Tetragonal AuInSn2 from first principles

The starting structure is that of In (I4/mmm), with 1/2 of the In replaced by Sn and 1/4 of the In replaced by Au in one ordered arrangement.

How was it computed?
The geometry is from PBEsol (VASP, 450 eV cutoff) under symmetry constraints. Values from the machine-learned potential PET-OMAD-S follow a separate relaxation.

Computing times, on virtual CPUs of a shared server
Method | k-points | One run
PBEsol (VASP) | 11×11×5 | 36 s on 1 CPU
revTPSS (VASP) | 11×11×5 | 2.2 min on 1 CPU
PET-OMAD-S | n/a | under 1 s on 1 CPU
One run is the wall time to compute the 4-atom cell from scratch, at fixed geometry with those k-points, plus any analysis of its bands, orbitals and charges, which differs between methods.

The density of states is a broadened average over interpolated bands, and can be 20% or more from the value at the Fermi level itself. The Fermi velocity is from interpolated bands, which at times puts it 10 to 20% too low. A review of the runs doubts the density of states and mean Fermi velocity, as the k-mesh, or the interpolation on it, may be too coarse.

Where are the atoms?
The crystal is tetragonal (P4mm). Its primitive cell in POSCAR format:
AuInSn2
1.0
0 3.3823 0.0327
3.3825 0 0
0 0.0787 -8.1392
In Sn Au
1 2 1
Direct
0 0 0.9666
0 0 0.5361
0.5 0.5 0.2444
0.5 0.5 0.7529

What is known of its stability?
At 0 K, PBEsol finds no imaginary vibration at the zone centre.

What does the calculation predict?
Property | Method and value
Formation energy (eV/atom) | PBEsol gives −0.067, PET-OMAD-S gives −0.061
Volume per atom (Å³) | PBEsol gives 23.28, PET-OMAD-S gives 23.27
Bulk modulus (GPa) | PET-OMAD-S gives 61
Density of states at E_F (states/eV per atom) | PBEsol gives 0.46
Highest phonon at Γ (cm⁻¹) | PBEsol gives 116, PET-OMAD-S gives 112
Mean Fermi velocity (10⁵ m/s) | PBEsol gives 8.0

It has no band gap in PBEsol. With 14×14×6 k-points in place of 11×11×5, PBEsol gives a mean Fermi velocity of 9.7 × 10⁵ m/s.